Relaxed structures: GdTaO4

In GdTaO4, one Ta atom in 4 was replaced by Ti, Ge or Sn. All runs used one cell of 24 atoms, in which the atoms and the lattice relaxed.

Ti substituting for Ta in GdTaO4 (P2/c), 1 in 4, spin-polarized, relaxed in PBEsol:
24
Lattice="-4.483 0 -5.278 5.1163 5.4425 -0.0193 5.1163 -5.4425 -0.0193" pbc="T T T"
O -0.707 -3.057 -5.198
O -0.736 2.399 -5.238
O 1.86 0.443 -4.758
O -3.273 0.46 -4.724
Ta 3.036 -3.743 -3.969
Gd 0.475 -1.272 -3.973
Gd 5.591 -1.283 -3.992
Ta 3.03 1.699 -3.997
O -0.91 0.443 -3.188
O 4.223 0.46 -3.222
O 1.657 -3.057 -2.748
O 1.686 2.399 -2.708
O 4.005 -2.403 -2.614
O 4.044 3.047 -2.602
O 1.553 -0.481 -2.088
O 6.658 -0.446 -2.13
Ti 2.716 -1.654 -1.334
Gd 0.149 1.28 -1.319
Gd 5.284 1.28 -1.349
Ta 2.716 3.768 -1.334
O 3.88 -0.481 -0.579
O 9.007 -0.446 -0.577
O 6.506 -2.396 -0.085
O 6.544 3.04 -0.073

Ti substituting for Ta in GdTaO4 (P2/c), 1 in 4, spin-polarized, relaxed in r2SCAN:
24
Lattice="-4.5152 0 -5.3501 5.1233 5.4888 0.0058 5.1233 -5.4888 0.0058" pbc="T T T"
O -0.75 2.422 -5.276
O -0.734 -3.107 -5.214
O -3.288 0.469 -4.802
O 1.85 0.461 -4.794
Ta 3.029 -3.795 -4.01
Gd 0.456 -1.296 -4.008
Gd 5.579 -1.292 -4.002
Ta 3.006 1.694 -4.001
O -0.938 0.461 -3.223
O 4.2 0.469 -3.215
O 1.646 -3.107 -2.802
O 1.662 2.422 -2.741
O 3.959 -2.412 -2.615
O 4.029 3.069 -2.591
O 1.54 -0.481 -2.112
O 6.668 -0.464 -2.122
Ti 2.714 -1.602 -1.333
Gd 0.139 1.285 -1.339
Gd 5.288 1.285 -1.328
Ta 2.714 3.811 -1.333
O 3.887 -0.481 -0.555
O 9.006 -0.464 -0.533
O 6.522 -2.42 -0.07
O 6.592 3.076 -0.046

Ge substituting for Ta in GdTaO4 (P2/c), 1 in 4, spin-polarized, relaxed in PBEsol:
24
Lattice="-4.5586 0 -5.4036 5.083 5.431 0.0828 5.083 -5.431 0.0828" pbc="T T T"
O -0.776 2.444 -5.19
O -0.672 -3.133 -5.068
O -3.291 0.396 -4.907
O 1.775 0.446 -4.812
Ta 2.927 -3.802 -3.955
Gd 0.393 -1.301 -3.991
Gd 5.476 -1.274 -3.908
Ta 2.942 1.629 -3.943
O -0.989 0.446 -3.169
O 4.077 0.396 -3.074
O 1.459 -3.133 -2.913
O 1.563 2.444 -2.791
O 3.945 3.004 -2.482
O 3.772 -2.392 -2.425
O 1.509 -0.448 -2.151
O 6.592 -0.419 -2.058
Ge 2.673 -1.46 -1.289
Gd 0.12 1.29 -1.332
Ta 2.673 3.834 -1.289
Gd 5.225 1.29 -1.245
O 3.836 -0.448 -0.426
O 8.919 -0.419 -0.354
O 6.656 3.039 -0.07
O 6.483 -2.427 -0.013

Ge substituting for Ta in GdTaO4 (P2/c), 1 in 4, spin-polarized, relaxed in r2SCAN:
24
Lattice="-4.5767 0 -5.4519 5.0981 5.4684 0.0878 5.0981 -5.4684 0.0878" pbc="T T T"
O -0.772 2.454 -5.218
O -0.667 -3.172 -5.079
O -3.288 0.409 -4.946
O 1.785 0.46 -4.847
Ta 2.942 -3.83 -3.991
Gd 0.391 -1.303 -4.023
Ta 2.939 1.638 -3.968
Gd 5.489 -1.274 -3.935
O -1.003 0.46 -3.199
O 4.07 0.409 -3.1
O 1.45 -3.172 -2.967
O 1.554 2.454 -2.828
O 3.942 3.031 -2.487
O 3.744 -2.407 -2.429
O 1.505 -0.468 -2.154
O 6.613 -0.431 -2.067
Ge 2.679 -1.448 -1.297
Gd 0.122 1.297 -1.346
Ta 2.679 3.871 -1.297
Gd 5.237 1.297 -1.249
O 3.854 -0.468 -0.44
O 8.942 -0.431 -0.351
O 6.713 3.062 -0.078
O 6.515 -2.437 -0.02

Sn substituting for Ta in GdTaO4 (P2/c), 1 in 4, spin-polarized, relaxed in PBEsol:
24
Lattice="-4.5582 0 -5.3185 5.1676 5.4679 0.0101 5.1676 -5.4679 0.0101" pbc="T T T"
O -0.792 2.417 -5.262
O -0.784 -3.078 -5.215
O -3.315 0.448 -4.792
O 1.879 0.438 -4.768
Ta 3.045 -3.796 -3.994
Gd 0.457 -1.286 -3.981
Gd 5.625 -1.294 -3.971
Ta 3.036 1.672 -3.959
O -0.965 0.438 -3.195
O 4.229 0.448 -3.17
O 1.698 -3.078 -2.747
O 1.706 2.417 -2.7
O 4.11 -2.442 -2.627
O 4.073 3.057 -2.578
O 1.487 -0.376 -2.177
O 6.721 -0.455 -2.103
Sn 2.736 -1.679 -1.322
Gd 0.141 1.286 -1.339
Gd 5.331 1.286 -1.305
Ta 2.736 3.793 -1.322
O 9.087 -0.455 -0.521
O 3.986 -0.376 -0.467
O 6.567 -2.411 -0.056
O 6.53 3.026 -0.007

Sn substituting for Ta in GdTaO4 (P2/c), 1 in 4, spin-polarized, relaxed in r2SCAN:
24
Lattice="-4.582 0 -5.3405 5.1949 5.5151 0.0098 5.1949 -5.5151 0.0098" pbc="T T T"
O -0.804 -3.108 -5.259
O -0.81 2.417 -5.3
O -3.325 0.477 -4.802
O 1.885 0.466 -4.764
Ta 3.06 -3.818 -4.011
Gd 0.46 -1.3 -3.998
Gd 5.655 -1.296 -3.988
Ta 3.054 1.697 -3.976
O -0.966 0.466 -3.232
O 4.244 0.477 -3.195
O 1.723 -3.108 -2.737
O 1.729 2.417 -2.696
O 4.136 -2.449 -2.641
O 4.087 3.102 -2.603
O 1.503 -0.41 -2.161
O 6.758 -0.479 -2.1
Sn 2.751 -1.742 -1.328
Gd 0.142 1.302 -1.345
Gd 5.36 1.302 -1.31
Ta 2.751 3.82 -1.328
O 9.133 -0.479 -0.536
O 3.998 -0.41 -0.494
O 6.61 -2.413 -0.043
O 6.561 3.067 -0.005
